Crystal record: Zr2MoCN2 (P-3m1)

Zr2MoCN2 was derived from Ti2MoCN2 (P-3m1; itself made from TiN by substitution) by replacing Ti by Zr.

Method
r2SCAN: meta-GGA DFT (VASP), gave the structure
PBEsol: plane-wave DFT (VASP), relaxed for itself
PET-OMat-S: machine-learned potential, relaxed for itself

Computing times, on virtual CPUs of a shared server
Method | k-points | One run
r2SCAN (VASP) | 12×12×2 | not given
r2SCAN (GPAW) | 12×12×2 | 9.1 min on 8 CPUs
PBEsol (VASP) | 12×12×2 | not given
PET-OMat-S | n/a | under 1 s on 1 CPU
One run is the wall time to compute the 12-atom cell from scratch, at fixed geometry with those k-points, plus any analysis of its bands, orbitals and charges, which differs between methods.

A machine-learned potential finds that this structure, once disturbed, distorts and gains at least 16 meV per atom. The density of states is a broadened average over interpolated bands, and can be 20% or more from the value at the Fermi level itself. The formation energy's elemental references include diamond-cubic C.

Structure
The crystal is trigonal (P-3m1). Its primitive cell in extended XYZ format, in Å:
12
Lattice="2.7724 1.6006 0 -2.7724 1.6006 0 0 0 15.6975" pbc="T T T"
C -0.924 1.601 2.43
C 0.924 1.601 13.267
N 0 0 0
N -0.924 1.601 10.513
N 0 0 7.849
N 0.924 1.601 5.184
Zr 0 0 3.755
Zr 0 0 11.943
Zr 0.924 1.601 9.157
Zr -0.924 1.601 6.54
Mo 0.924 1.601 1.344
Mo -0.924 1.601 14.353

Properties
Property | Method and value
Formation energy (eV/atom) | r2SCAN gives −1.223, PBEsol gives −1.204, PET-OMat-S gives −1.099
Volume per atom (Å³) | r2SCAN gives 11.61, PBEsol gives 11.34, PET-OMat-S gives 11.64
Bulk modulus (GPa) | PET-OMat-S gives 255
Density of states within 0.4 eV of E_F (states/eV per atom) | r2SCAN gives 0.37, PBEsol gives 0.38

It has no band gap in r2SCAN, and the states at the Fermi level are mainly Mo d and Zr d.

Stability
At 0 K, PET-OMat-S finds it unstable, with imaginary vibration in a supercell of 48 atoms (down to 187i cm⁻¹).